Relaxed structures: GeCrTe3

In a sheet of GeCrTe3, a fraction x of the Ge atoms was replaced by Sn. Every composition used one cell of 10 atoms with 2 of these sites, and the atoms and the in-plane lattice relaxed.

A sheet of GeCrTe3, spin-polarized, relaxed in PBE (GPAW):
10
Lattice="6.892 0 0 -3.446 5.9686 0 0 0 16.4231" pbc="T T F"
Te 4.319 0 6.489
Te 1.287 2.229 6.489
Te -2.159 3.74 6.489
Ge 0 0 7.004
Cr 3.446 1.99 8.212
Cr 0 3.979 8.212
Ge 0 0 9.419
Te 2.573 0 9.934
Te -1.287 2.229 9.934
Te 2.159 3.74 9.934

A sheet of SnGeCr2Te6, spin-polarized, relaxed in PBE (GPAW):
10
Lattice="6.9835 0 0 -3.4918 6.0479 0 0 0 16.4891" pbc="T T F"
Te 4.204 0 6.529
Te 1.39 2.407 6.529
Te -2.102 3.641 6.529
Sn 0 0 6.869
Cr 3.492 2.016 8.286
Cr 0 4.032 8.286
Ge 0 0 9.459
Te 2.582 0 9.986
Te -1.291 2.236 9.986
Te 2.201 3.812 9.986

A sheet of SnCrTe3, spin-polarized, relaxed in PBE (GPAW):
10
Lattice="7.0723 0 0 -3.5362 6.1248 0 0 0 16.5375" pbc="T T F"
Te 4.284 0 6.532
Te 1.394 2.414 6.532
Te -2.142 3.71 6.532
Sn 0 0 6.888
Cr 3.536 2.042 8.269
Cr 0 4.083 8.269
Sn 0 0 9.649
Te 2.788 0 10.005
Te -1.394 2.414 10.005
Te 2.142 3.71 10.005
